LiGa2Ge (Fm-3m)

LiGa2Ge was derived from LiPd2Ge (Fm-3m) by replacing Pd by Ga.

How was it computed?
Structure relaxed by r2SCAN in our DFT code. Relaxed separately: PBEsol (our DFT code) and the machine-learned potential PET-MAD-S 1.6.

Computing times, on virtual CPUs of a shared Intel Xeon (Granite Rapids) server
Method | k-points | One run
r2SCAN (our DFT code) | 11×11×11 | 22 s on 1 CPU
r2SCAN (VASP) | 11×11×11 | not given
PBEsol (our DFT code) | 11×11×11 | 13 s on 1 CPU
SCAN (GPAW) | 11×11×11 | not given
PET-MAD-S 1.6 | n/a | under 1 s on 1 CPU
One run is the wall time to compute the 4-atom cell from scratch, at fixed geometry with those k-points, plus any analysis of its bands, orbitals and charges, which differs between methods.

A machine-learned potential finds that this structure, once disturbed, distorts and gains at least 51 meV per atom. The density of states is a broadened average over interpolated bands, and can be 20% or more from the value at the Fermi level itself. The Fermi velocity is from interpolated bands, which at times puts it 10 to 20% too low.

Where are the atoms?
The crystal is cubic (Fm-3m). Its primitive cell in extended XYZ format, in Å:
4
Lattice="0 3.28 3.28 3.28 0 3.28 3.28 3.28 0" pbc="T T T"
Li 3.28 3.28 3.28
Ge 0 0 0
Ga 1.64 1.64 1.64
Ga 4.92 4.92 4.92

What does the calculation predict?
Property | r2SCAN | PBEsol | PET-MAD-S 1.6
Formation energy (eV/atom) | 0.061 | −0.044 | 0.036
Volume per atom (Å³) | 17.64 | 17.37 | 17.63
Density of states at E_F (states/eV per atom) | 0.57 | 0.59 | n/a
Highest phonon at Γ (cm⁻¹) | n/a | 246 | 246
Mean Fermi velocity (10⁵ m/s) | 7.5 | 7.0 | n/a

It has no band gap in r2SCAN.

What is known of its stability?
At 0 K, PBEsol finds it unstable against strain. In r2SCAN it is unstable against its elements.